Relaxed structures: Ga2BP3

Films of Ga2BP3 with (11-20) faces were cut to different thicknesses. Each has the bulk's composition, and bare surfaces. Indices refer to the conventional cell of the ordered crystal (P3m1). On the cubic axes of the simpler crystal in which B and Ga aren't told apart, (11-20) is of the type {110}. The in-plane lattice was held at the bulk's, and all atoms relaxed.

Ga2BP3 (P3m1), relaxed in HSE06:
{"group": "P3m1", "cell": {"a": 3.647, "c": 9.053}, "sites": [["B", "1b", "1/3", "2/3", 0.3272], ["Ga", "1a", 0, 0, 0.0114], ["Ga", "1c", "2/3", "1/3", 0.6538], ["P", "1a", 0, 0, 0.7533], ["P", "1b", "1/3", "2/3", 0.1107], ["P", "1c", "2/3", "1/3", 0.3937]]}

Ga2BP3 (P3m1), relaxed in r2SCAN+D3(BJ)-ATM:
{"group": "P3m1", "cell": {"a": 3.636, "c": 9.009}, "sites": [["B", "1b", "1/3", "2/3", 0.3271], ["Ga", "1a", 0, 0, 0.0109], ["Ga", "1c", "2/3", "1/3", 0.6543], ["P", "1a", 0, 0, 0.7532], ["P", "1b", "1/3", "2/3", 0.1098], ["P", "1c", "2/3", "1/3", 0.3946]]}

The (11-20) surface of Ga2BP3 (P3m1), 3.6 Å film, relaxed in HSE06:
12
Lattice="9.0526 0 0 0 6.3163 0 0 0 14.8151" pbc="T T F"
P 2.091 3.422 6.142
P 7.962 1.061 6.219
P 5.427 5.48 6.854
Ga 9.034 2.945 7.039
B 6.269 0.897 7.12
Ga 3.164 5.143 7.27
Ga 3.164 1.985 7.545
B 6.269 4.055 7.695
Ga 9.034 6.103 7.776
P 5.427 2.322 7.961
P 7.962 4.22 8.596
P 2.091 0.264 8.673

The (11-20) surface of Ga2BP3 (P3m1), 3.6 Å film, relaxed in PBEsol:
12
Lattice="9.02 0 0 0 6.2878 0 0 0 14.8151" pbc="T T F"
P 2.077 3.412 6.137
P 7.931 1.06 6.204
P 5.409 5.456 6.85
B 6.251 0.889 7.121
Ga 9.005 2.927 7.059
Ga 3.152 5.119 7.279
Ga 3.152 1.975 7.536
B 6.251 4.033 7.694
Ga 9.005 6.071 7.756
P 5.409 2.312 7.965
P 7.931 4.204 8.611
P 2.077 0.268 8.678

The (11-20) surface of Ga2BP3 (P3m1), 3.6 Å film, relaxed in r2SCAN:
12
Lattice="9.034 0 0 0 6.3194 0 0 0 14.8151" pbc="T T F"
P 7.951 1.066 6.225
P 2.086 3.425 6.15
P 5.411 5.48 6.855
Ga 9.02 2.947 7.044
B 6.255 0.893 7.12
Ga 3.155 5.147 7.271
Ga 3.155 1.987 7.544
B 6.255 4.052 7.695
Ga 9.02 6.107 7.771
P 5.411 2.32 7.961
P 7.951 4.226 8.59
P 2.086 0.266 8.665

The (11-20) surface of Ga2BP3 (P3m1), 3.6 Å film, relaxed in r2SCAN+D3(BJ)-ATM:
12
Lattice="9.0092 0 0 0 6.2981 0 0 0 14.8151" pbc="T T F"
P 2.08 3.415 6.144
P 7.93 1.062 6.217
P 5.397 5.457 6.845
Ga 8.993 2.94 7.043
B 6.238 0.888 7.116
Ga 3.145 5.131 7.27
Ga 3.145 1.982 7.545
B 6.238 4.037 7.699
Ga 8.993 6.089 7.772
P 5.397 2.308 7.97
P 7.93 4.212 8.598
P 2.08 0.266 8.671

The (11-20) surface of Ga2BP3 (P3m1), 5.4 Å film, relaxed in HSE06:
18
Lattice="9.0526 0 0 0 6.3163 0 0 0 16.6303" pbc="T T F"
P 2.3 3.118 6.144
P 7.917 1.015 6.188
P 5.557 5.37 6.622
Ga 0.016 2.998 6.667
Ga 3.22 5.138 6.765
B 6.208 0.904 7.043
P 2.06 0.166 8.315
Ga 8.727 0.167 8.315
P 5.442 2.234 8.315
Ga 3.007 2.306 8.315
B 6.045 4.286 8.315
P 8.019 4.283 8.315
B 6.208 0.904 9.587
Ga 3.22 5.138 9.865
Ga 0.016 2.998 9.963
P 5.557 5.37 10.008
P 7.917 1.015 10.443
P 2.3 3.118 10.486

The (11-20) surface of Ga2BP3 (P3m1), 5.4 Å film, relaxed in PBEsol:
18
Lattice="9.02 0 0 0 6.2878 0 0 0 16.6303" pbc="T T F"
P 2.298 3.074 6.138
P 7.878 1.007 6.19
P 5.539 5.365 6.65
Ga 0.026 2.971 6.695
Ga 3.203 5.09 6.784
B 6.19 0.91 7.089
P 2.052 0.161 8.315
Ga 8.684 0.208 8.315
P 5.42 2.25 8.315
Ga 2.988 2.309 8.315
B 6.026 4.26 8.315
P 7.997 4.282 8.315
B 6.19 0.91 9.541
Ga 3.203 5.09 9.847
Ga 0.026 2.971 9.935
P 5.539 5.365 9.98
P 7.878 1.007 10.44
P 2.298 3.074 10.492

The (11-20) surface of Ga2BP3 (P3m1), 5.4 Å film, relaxed in r2SCAN:
18
Lattice="9.034 0 0 0 6.3194 0 0 0 16.6303" pbc="T T F"
P 2.293 3.117 6.149
P 7.911 1.021 6.195
P 5.535 5.373 6.611
Ga 0.016 3.004 6.673
Ga 3.208 5.134 6.766
B 6.19 0.9 7.032
P 2.065 0.163 8.315
Ga 8.723 0.176 8.315
P 5.428 2.226 8.315
Ga 3.001 2.304 8.315
B 6.032 4.292 8.315
P 8.009 4.297 8.315
B 6.19 0.9 9.598
Ga 3.208 5.134 9.864
Ga 0.016 3.004 9.957
P 5.535 5.373 10.02
P 7.911 1.021 10.435
P 2.293 3.117 10.482

The (11-20) surface of Ga2BP3 (P3m1), 5.4 Å film, relaxed in r2SCAN+D3(BJ)-ATM:
18
Lattice="9.0092 0 0 0 6.2981 0 0 0 16.6303" pbc="T T F"
P 2.29 3.103 6.148
P 7.89 1.017 6.194
P 5.521 5.352 6.612
Ga 0.017 2.996 6.673
Ga 3.198 5.118 6.767
B 6.172 0.898 7.032
P 2.057 0.164 8.315
Ga 8.695 0.18 8.315
P 5.413 2.219 8.315
Ga 2.994 2.299 8.315
B 6.013 4.274 8.315
P 7.988 4.282 8.315
B 6.172 0.898 9.599
Ga 3.198 5.118 9.864
Ga 0.017 2.996 9.957
P 5.521 5.352 10.018
P 7.89 1.017 10.437
P 2.29 3.103 10.482

The (11-20) surface of Ga2BP3 (P3m1), 7.3 Å film, relaxed in HSE06:
24
Lattice="9.0526 0 0 0 6.3163 0 0 0 18.4455" pbc="T T F"
P 2.27 3.13 6.066
P 7.898 1.022 6.162
Ga 0.008 2.967 6.72
Ga 3.254 5.065 6.847
P 5.568 5.36 6.757
B 6.232 0.907 7.11
Ga 8.857 0.097 8.137
Ga 3.046 2.234 8.128
P 2.15 0.103 8.326
P 5.453 2.186 8.37
B 6.07 4.247 8.389
P 8.036 4.263 8.352
B 6.07 1.089 10.056
P 8.036 1.105 10.093
P 2.15 3.261 10.119
P 5.453 5.345 10.076
Ga 8.857 3.255 10.309
Ga 3.046 5.392 10.318
B 6.232 4.065 11.336
Ga 3.254 1.907 11.599
P 5.568 2.202 11.689
Ga 0.008 6.125 11.725
P 7.898 4.18 12.284
P 2.27 6.288 12.379

The (11-20) surface of Ga2BP3 (P3m1), 7.3 Å film, relaxed in PBEsol:
24
Lattice="9.02 0 0 0 6.2878 0 0 0 18.4455" pbc="T T F"
P 2.266 3.102 6.066
P 7.863 1.006 6.159
Ga 0.014 2.94 6.739
P 5.549 5.343 6.775
Ga 3.24 5.029 6.87
B 6.205 0.908 7.123
Ga 8.824 0.107 8.136
Ga 3.039 2.235 8.135
P 2.141 0.11 8.331
P 5.435 2.185 8.375
B 6.047 4.225 8.398
P 8.007 4.248 8.356
B 6.047 1.081 10.048
P 8.007 1.104 10.089
P 2.141 3.254 10.114
P 5.435 5.329 10.07
Ga 8.824 3.251 10.309
Ga 3.039 5.379 10.311
B 6.205 4.052 11.323
Ga 3.24 1.885 11.576
P 5.549 2.199 11.67
Ga 0.014 6.084 11.707
P 7.863 4.15 12.286
P 2.266 6.246 12.38

The (11-20) surface of Ga2BP3 (P3m1), 7.3 Å film, relaxed in r2SCAN:
24
Lattice="9.034 0 0 0 6.3194 0 0 0 18.4455" pbc="T T F"
P 2.265 3.13 6.074
P 7.894 1.023 6.171
Ga 0.01 2.968 6.726
P 5.542 5.363 6.751
Ga 3.237 5.064 6.851
B 6.213 0.904 7.098
Ga 8.846 0.1 8.142
Ga 3.039 2.236 8.133
P 2.149 0.106 8.325
P 5.437 2.183 8.358
B 6.06 4.25 8.38
P 8.028 4.27 8.35
B 6.06 1.09 10.066
P 8.028 1.11 10.095
P 2.149 3.266 10.12
P 5.437 5.343 10.087
Ga 8.846 3.259 10.304
Ga 3.039 5.396 10.313
B 6.213 4.063 11.348
Ga 3.237 1.905 11.595
P 5.542 2.204 11.695
Ga 0.01 6.128 11.719
P 7.894 4.183 12.275
P 2.265 6.289 12.371

The (11-20) surface of Ga2BP3 (P3m1), 7.3 Å film, relaxed in r2SCAN+D3(BJ)-ATM:
24
Lattice="9.0092 0 0 0 6.2981 0 0 0 18.4455" pbc="T T F"
P 2.26 3.116 6.075
P 7.873 1.019 6.17
Ga 0.01 2.96 6.73
P 5.528 5.342 6.754
Ga 3.228 5.047 6.854
B 6.195 0.901 7.099
Ga 8.821 0.102 8.141
Ga 3.032 2.231 8.134
P 2.143 0.106 8.329
P 5.422 2.176 8.362
B 6.042 4.233 8.383
P 8.006 4.256 8.354
B 6.042 1.084 10.062
P 8.006 1.107 10.092
P 2.143 3.255 10.117
P 5.422 5.325 10.084
Ga 8.821 3.251 10.304
Ga 3.032 5.38 10.312
B 6.195 4.05 11.346
Ga 3.228 1.898 11.592
P 5.528 2.193 11.692
Ga 0.01 6.109 11.716
P 7.873 4.168 12.276
P 2.26 6.265 12.371
